Relaxed structures: La2CuAl7

The amount of Ba in La2CuAl7 was varied, by putting it in place of one La atom (next to 16 Al) in cells of 50 and 20 atoms. In each cell the atoms and the lattice relaxed.

Ba substituting for La (next to 16 Al) in La2CuAl7 (P4mm), 10% Ba, relaxed in r2SCAN (our DFT code):
{"group": "P4", "cell": {"a": 9.686, "c": 10.949}, "sites": [["Al", "1a", 0, 0, 0.8993], ["Al", "1b", 0.5, 0.5, 0.3818], ["Al", "1b", 0.5, 0.5, 0.6149], ["Al", "2c", 0, 0.5, 0.2354], ["Al", "2c", 0, 0.5, 0.7567], ["Al", "4d", 0.1009, 0.2018, 0.2362], ["Al", "4d", 0.1011, 0.6969, 0.3805], ["Al", "4d", 0.1011, 0.6968, 0.6165], ["Al", "4d", 0.1016, 0.2033, 0.755], ["Al", "4d", 0.2007, 0.4002, 0.9025], ["Al", "4d", 0.3011, 0.5991, 0.7556], ["Al", "4d", 0.3011, 0.5993, 0.2362], ["Ba", "1a", 0, 0, 0.4972], ["Cu", "1a", 0, 0, 0.1228], ["Cu", "4d", 0.2006, 0.4001, 0.1228], ["La", "1b", 0.5, 0.5, 0.9985], ["La", "4d", 0.0996, 0.7001, 0.9987], ["La", "4d", 0.2009, 0.3998, 0.4964]]}

Ba substituting for La (next to 16 Al) in La2CuAl7 (P4mm), 10% Ba, relaxed in PBEsol (VASP):
{"group": "P4", "cell": {"a": 9.611, "c": 10.888}, "sites": [["Al", "1a", 0, 0, 0.9013], ["Al", "1b", 0.5, 0.5, 0.3819], ["Al", "1b", 0.5, 0.5, 0.614], ["Al", "2c", 0, 0.5, 0.2345], ["Al", "2c", 0, 0.5, 0.757], ["Al", "4d", 0.1007, 0.2015, 0.2354], ["Al", "4d", 0.1009, 0.6971, 0.3807], ["Al", "4d", 0.101, 0.697, 0.6153], ["Al", "4d", 0.1014, 0.2028, 0.7553], ["Al", "4d", 0.2006, 0.4001, 0.9041], ["Al", "4d", 0.3009, 0.5991, 0.756], ["Al", "4d", 0.301, 0.5993, 0.2355], ["Ba", "1a", 0, 0, 0.4972], ["Cu", "1a", 0, 0, 0.1227], ["Cu", "4d", 0.2006, 0.4001, 0.1228], ["La", "1b", 0.5, 0.5, 0.9984], ["La", "4d", 0.0997, 0.7, 0.9987], ["La", "4d", 0.2009, 0.4, 0.4967]]}

Ba substituting for La (next to 16 Al) in La2CuAl7 (P4mm), 25% Ba, relaxed in r2SCAN (our DFT code):
{"group": "I4mm", "cell": {"a": 6.136, "c": 22.124}, "sites": [["Al", "2a", 0, 0, 0.0489], ["Al", "2a", 0, 0, 0.5476], ["Al", "4b", 0, 0.5, 0.1914], ["Al", "4b", 0, 0.5, 0.3105], ["Al", "8c", 0.2478, 0.2478, 0.6214], ["Al", "8c", 0.2482, 0.2482, 0.8826], ["Ba", "2a", 0, 0, 0.2516], ["Cu", "2a", 0, 0, 0.4386], ["Cu", "2a", 0, 0, 0.9397], ["La", "2a", 0, 0, 0.7522], ["La", "4b", 0, 0.5, 0.0007]]}

Ba substituting for La (next to 16 Al) in La2CuAl7 (P4mm), 25% Ba, relaxed in PBEsol (VASP):
{"group": "I4mm", "cell": {"a": 6.081, "c": 22.022}, "sites": [["Al", "2a", 0, 0, 0.0483], ["Al", "2a", 0, 0, 0.5467], ["Al", "4b", 0, 0.5, 0.1921], ["Al", "4b", 0, 0.5, 0.3102], ["Al", "8c", 0.2476, 0.2476, 0.6213], ["Al", "8c", 0.2481, 0.2481, 0.883], ["Ba", "2a", 0, 0, 0.2516], ["Cu", "2a", 0, 0, 0.4385], ["Cu", "2a", 0, 0, 0.94], ["La", "2a", 0, 0, 0.7518], ["La", "4b", 0, 0.5, 0.0007]]}
